Crystal record: Co2PdMn (P21/m)

Co2PdMn was modelled from Co2PdNi (P21/m; itself made from Ni by substitution) by replacing Ni by Mn.

Method
The geometry is from PBEsol (GPAW, 650 eV cutoff) under symmetry constraints. Single-point runs followed with r2SCAN (VASP). Values from the machine-learned potential MACE-MPA-0 follow a separate relaxation.

Computing times, on virtual CPUs of a shared Intel Xeon server
Method | k-points | One run
PBEsol (GPAW) | 8×14×5 | 8.8 min on 8 CPUs
r2SCAN (VASP) | 8×14×5 | not given
MACE-MPA-0 | n/a | under 1 s on 1 CPU
One run is the wall time to compute the 8-atom cell from scratch, at fixed geometry with those k-points, plus any analysis of its bands, orbitals and charges, which differs between methods.

The formation energy's elemental references include antiferromagnetic fcc Mn. The density of states is a broadened average over interpolated bands, and can be 20% or more from the value at the Fermi level itself. The spins were started parallel, and another order may lie lower.

Structure
data_Co2PdMn
_symmetry_space_group_name_H-M 'P21/m'
_symmetry_Int_Tables_number 11
_cell_length_a 5.149
_cell_length_b 2.555
_cell_length_c 7.444
_cell_angle_alpha 90
_cell_angle_beta 109.86
_cell_angle_gamma 90
loop_
_atom_site_label
_atom_site_fract_x
_atom_site_fract_y
_atom_site_fract_z
Co1 0.3111 0.25 0.363
Co2 0.4119 0.75 0.1086
Mn1 0.0466 0.25 0.8868
Pd1 0.7996 0.25 0.3625

Properties
Property | PBEsol | MACE-MPA-0 | r2SCAN
Formation energy (eV/atom) | 0.121 | 0.082 | n/a
Spin moment per atom (μB) | 0.57 | n/a | 1.77
Volume per atom (Å³) | 11.52 | 12.75 | n/a
Bulk modulus (GPa) | n/a | 123 | n/a
Density of states at E_F (states/eV per atom) | 1.42 | n/a | 0.84

It has no band gap in PBEsol, and the states at the Fermi level are mainly Co d and Mn d.

Stability
At 0 K, MACE-MPA-0 finds no imaginary vibration in a supercell of 64 atoms. In PBEsol it is unstable against its elements.